Relaxed structures: ScInO3

Films of ScInO3 with (0001) faces were cut to different thicknesses. Each has the bulk's composition, and bare surfaces. The in-plane lattice was held at the bulk's, and all atoms relaxed.

ScInO3 (R-3), relaxed in PBE (Quantum ESPRESSO):
{"group": "R-3", "cell": {"a": 5.464, "c": 14.551}, "sites": [["In", "6c", 0, 0, 0.3584], ["O", "18f", 0.0098, 0.3039, 0.7524], ["Sc", "6c", 0, 0, 0.1457]]}

The (0001) surface of ScInO3 (R-3), 4.8 Å film, relaxed in PBE (Quantum ESPRESSO):
10
Lattice="5.464 0 0 -2.732 4.732 0 0 0 17.1224" pbc="T T F"
In 0 3.155 6.966
O 1.749 0.125 7.392
O 4.481 1.452 7.392
O 1.966 3.155 7.392
Sc 0 0 8.561
Sc 2.732 1.577 8.561
O 3.715 0.125 9.73
O 0.983 1.452 9.73
O 3.499 3.155 9.73
In 0 3.155 10.156

The (0001) surface of ScInO3 (R-3), 9.7 Å film, relaxed in PBE (Quantum ESPRESSO):
20
Lattice="5.464 0 0 -2.732 4.732 0 0 0 21.9686" pbc="T T F"
In 0 3.155 7.23
O 1.803 0.194 7.359
O 4.394 1.464 7.359
O 1.999 3.074 7.359
Sc 0 0 8.25
Sc 2.732 1.577 8.678
O 3.785 0.008 9.69
O 0.847 1.45 9.69
O 3.564 3.274 9.69
In 0 3.155 10.714
In 0 0 11.255
O -0.847 1.705 12.279
O 1.679 3.146 12.279
O -0.832 4.613 12.279
Sc 2.732 1.577 13.291
Sc 0 3.155 13.719
O 3.465 0.081 14.61
O 1.07 1.691 14.61
O 3.661 2.96 14.61
In 0 0 14.738

The (0001) surface of ScInO3 (R-3), 14.5 Å film, relaxed in PBE (Quantum ESPRESSO):
30
Lattice="5.464 0 0 -2.732 4.732 0 0 0 26.8149" pbc="T T F"
In 0 3.155 7.182
O 1.8 0.188 7.355
O 4.401 1.465 7.355
O 1.995 3.079 7.355
Sc 0 0 8.272
Sc 2.732 1.577 8.666
O 3.794 0.03 9.696
O 0.861 1.432 9.696
O 3.541 3.27 9.696
In 0 3.155 10.663
In 0 0 11.309
O -0.849 1.752 12.234
O 1.639 3.121 12.234
O -0.79 4.592 12.234
Sc 2.732 1.577 13.078
Sc 0 3.155 13.737
O 3.522 0.14 14.58
O 1.093 1.611 14.58
O 3.581 2.98 14.58
In 0 0 15.506
In 2.732 1.577 16.152
O -0.809 1.462 17.118
O 1.871 3.3 17.118
O -1.062 4.702 17.118
Sc 0 3.155 18.149
Sc 0 0 18.543
O 0.737 1.653 19.46
O -1.669 3.267 19.46
O 0.932 4.544 19.46
In 2.732 1.577 19.633

The (0001) surface of ScInO3 (R-3), 19.4 Å film, relaxed in PBE (Quantum ESPRESSO):
40
Lattice="5.464 0 0 -2.732 4.732 0 0 0 31.6611" pbc="T T F"
In 0 3.155 7.181
O 1.8 0.188 7.353
O 4.401 1.465 7.353
O 1.995 3.079 7.353
Sc 0 0 8.269
Sc 2.732 1.577 8.665
O 3.793 0.029 9.693
O 0.86 1.433 9.693
O 3.542 3.271 9.693
In 0 3.155 10.661
In 0 0 11.304
O -0.849 1.749 12.234
O 1.642 3.122 12.234
O -0.793 4.593 12.234
Sc 2.732 1.577 13.092
Sc 0 3.155 13.725
O 3.505 0.14 14.586
O 1.101 1.627 14.586
O 3.59 2.966 14.586
In 0 0 15.463
In 2.732 1.577 16.199
O -0.773 1.438 17.075
O 1.874 3.344 17.075
O -1.101 4.683 17.075
Sc 0 3.155 17.936
Sc 0 0 18.569
O 0.793 1.717 19.427
O -1.642 3.187 19.427
O 0.849 4.56 19.427
In 2.732 1.577 20.357
In 0 3.155 21
O 1.872 0.145 21.968
O 4.403 1.549 21.968
O 1.922 3.039 21.968
Sc 0 0 22.996
Sc 2.732 1.577 23.392
O 3.795 0.112 24.308
O 0.932 1.389 24.308
O 3.469 3.231 24.308
In 0 3.155 24.48
